BaSrIrO4 (I4mm)

The starting structure is that of Sr2IrO4 (I4/mmm), with half of the Sr replaced by Ba in one ordered arrangement.

PBE: plane-wave DFT (VASP), gave the structure
MACE-MPA-0: machine-learned potential, relaxed for itself

Computing times, on virtual CPUs of a shared server
Method | k-points | One run
PBE (VASP) | 9×9×9 | 4.1 min on 2 CPUs
MACE-MPA-0 | n/a | under 1 s on 1 CPU
One run is the wall time to compute the 7-atom cell from scratch, at fixed geometry with those k-points, plus any analysis of its bands, orbitals and charges, which differs between methods.

A machine-learned potential finds that this structure, once disturbed, distorts and gains at least 11 meV per atom. The density of states is a broadened average over interpolated bands, and can be 20% or more from the value at the Fermi level itself. PBE often misses the gap of magnetic compounds like this one. The spins were started parallel, and another order may lie lower.

The crystal is tetragonal (I4mm). Its primitive cell in POSCAR format:
BaSrIrO4
1.0
4.0026 0 0
0 0 -4.0026
2.0013 6.5823 2.0013
O Sr Ba Ir
4 1 1 1
Direct
0.0092 0.4908 0.9815
0.5092 0.9908 0.9815
0.8374 0.1626 0.3253
0.1551 0.8449 0.6897
0.6414 0.3586 0.7173
0.3501 0.6499 0.2997
0.9975 0.0025 0.0049

Formation energy (eV/atom): PBE gives −1.895, MACE-MPA-0 gives −2.032
Spin moment per atom (μB): PBE gives 0.03
Volume per atom (Å³): PBE gives 15.06, MACE-MPA-0 gives 15.11
Bulk modulus (GPa): MACE-MPA-0 gives 113
Density of states at E_F (states/eV per atom): PBE gives 0.56

It has no band gap in PBE, and the states at the Fermi level are mainly Ir d and O p. With 12×12×12 k-points in place of 9×9×9, PBE gives a spin moment per atom of 0.00 μB.

At 0 K, MACE-MPA-0 finds it unstable, with imaginary vibration in a supercell of 28 atoms (down to 123i cm⁻¹).